Relaxed structures: BeTe

In BeTe, a fraction x of the Te atoms was replaced by S. Every composition used one cell of 8 atoms with 4 of these sites, and the atoms and the lattice relaxed.

BeTe (R-3m), relaxed in HSE06+D3 (VASP):
{"group": "R-3m", "cell": {"a": 3.922, "c": 21.041}, "sites": [["Be", "6c", 0, 0, 0.1286], ["Te", "6c", 0, 0, 0.2475]]}

BeTe (started in R-3m), relaxed in PBEsol+D3(BJ) (GPAW):
{"group": "C2/m", "cell": {"a": 6.7, "b": 3.874, "c": 6.907, "beta": 108.86}, "sites": [["Be", "4i", 0.1275, 0, 0.3827], ["Te", "4i", 0.2457, 0.5, 0.2377]]}

Be4Te3S (Pm), relaxed in rVV10 (our DFT code):
{"group": "Pm", "cell": {"a": 6.663, "b": 3.872, "c": 7.175, "beta": 107.38}, "sites": [["Be", "1a", 0.1308, 0, 0.388], ["Be", "1a", 0.8931, 0, 0.6281], ["Be", "1b", 0.3565, 0.5, 0.6255], ["Be", "1b", 0.6326, 0.5, 0.3934], ["S", "1a", 0.2298, 0, 0.699], ["Te", "1a", 0.7511, 0, 0.2529], ["Te", "1b", 0.2541, 0.5, 0.2498], ["Te", "1b", 0.752, 0.5, 0.7634]]}

Be4Te3S (Pm), relaxed in r2SCAN+D3(BJ) (our DFT code):
{"group": "Pm", "cell": {"a": 6.602, "b": 3.836, "c": 7.166, "beta": 107.21}, "sites": [["Be", "1a", 0.1314, 0, 0.3894], ["Be", "1a", 0.892, 0, 0.6261], ["Be", "1b", 0.3559, 0.5, 0.6237], ["Be", "1b", 0.6329, 0.5, 0.3945], ["S", "1a", 0.2298, 0, 0.6983], ["Te", "1a", 0.7525, 0, 0.2556], ["Te", "1b", 0.255, 0.5, 0.2528], ["Te", "1b", 0.7505, 0.5, 0.7598]]}

Be2TeS (P2/m), relaxed in rVV10 (our DFT code):
{"group": "P2/m", "cell": {"a": 6.399, "b": 3.747, "c": 6.722, "beta": 100.28}, "sites": [["Be", "2m", 0.1569, 0, 0.3816], ["Be", "2n", 0.3744, 0.5, 0.6291], ["S", "2n", 0.2917, 0.5, 0.3049], ["Te", "2m", 0.2193, 0, 0.7778]]}

Be2TeS (P2/m), relaxed in r2SCAN+D3(BJ) (our DFT code):
{"group": "P2/m", "cell": {"a": 6.346, "b": 3.717, "c": 6.696, "beta": 100.39}, "sites": [["Be", "2m", 0.1578, 0, 0.3839], ["Be", "2n", 0.3739, 0.5, 0.6273], ["S", "2n", 0.2915, 0.5, 0.3044], ["Te", "2m", 0.219, 0, 0.7743]]}

Be2TeS (P2/m), relaxed in PBEsol+D3(BJ) (GPAW):
{"group": "P2/m", "cell": {"a": 6.245, "b": 3.67, "c": 6.367, "beta": 100.81}, "sites": [["Be", "2m", 0.1572, 0, 0.3857], ["Be", "2n", 0.3741, 0.5, 0.6312], ["S", "2n", 0.2873, 0.5, 0.2923], ["Te", "2m", 0.2216, 0, 0.7908]]}

Be4TeS3 (Pm), relaxed in rVV10 (our DFT code):
{"group": "Pm", "cell": {"a": 6.212, "b": 3.623, "c": 6.749, "beta": 106.94}, "sites": [["Be", "1a", 0.1429, 0, 0.3832], ["Be", "1a", 0.8773, 0, 0.6338], ["Be", "1b", 0.3758, 0.5, 0.6382], ["Be", "1b", 0.6162, 0.5, 0.383], ["S", "1a", 0.2355, 0, 0.7227], ["S", "1b", 0.2694, 0.5, 0.301], ["S", "1b", 0.7394, 0.5, 0.7175], ["Te", "1a", 0.7435, 0, 0.2205]]}

Be4TeS3 (Pm), relaxed in r2SCAN+D3(BJ) (our DFT code):
{"group": "Pm", "cell": {"a": 6.164, "b": 3.594, "c": 6.708, "beta": 106.7}, "sites": [["Be", "1a", 0.1445, 0, 0.3852], ["Be", "1a", 0.8752, 0, 0.6302], ["Be", "1b", 0.3747, 0.5, 0.6365], ["Be", "1b", 0.617, 0.5, 0.3847], ["S", "1a", 0.2345, 0, 0.7219], ["S", "1b", 0.2699, 0.5, 0.3005], ["S", "1b", 0.7381, 0.5, 0.7171], ["Te", "1a", 0.7461, 0, 0.2239]]}

BeS (R-3m), relaxed in HSE06+D3 (VASP):
{"group": "R-3m", "cell": {"a": 3.443, "c": 18.269}, "sites": [["Be", "6c", 0, 0, 0.1234], ["S", "6c", 0, 0, 0.2427]]}

BeS (started in R-3m), relaxed in rVV10 (our DFT code):
{"group": "C2/m", "cell": {"a": 6.029, "b": 3.482, "c": 6.365, "beta": 108.4}, "sites": [["Be", "4i", 0.1212, 0, 0.3635], ["S", "4i", 0.2441, 0, 0.7323]]}

BeS (started in R-3m), relaxed in r2SCAN+D3(BJ) (our DFT code):
{"group": "C2/m", "cell": {"a": 5.985, "b": 3.456, "c": 6.322, "beta": 108.39}, "sites": [["Be", "4i", 0.1221, 0, 0.3662], ["S", "4i", 0.2439, 0, 0.7318]]}

BeS (started in R-3m), relaxed in PBEsol+D3(BJ) (GPAW):
{"group": "C2/m", "cell": {"a": 5.935, "b": 3.428, "c": 6.079, "beta": 108.97}, "sites": [["Be", "4i", 0.1217, 0, 0.3649], ["S", "4i", 0.2479, 0, 0.7439]]}
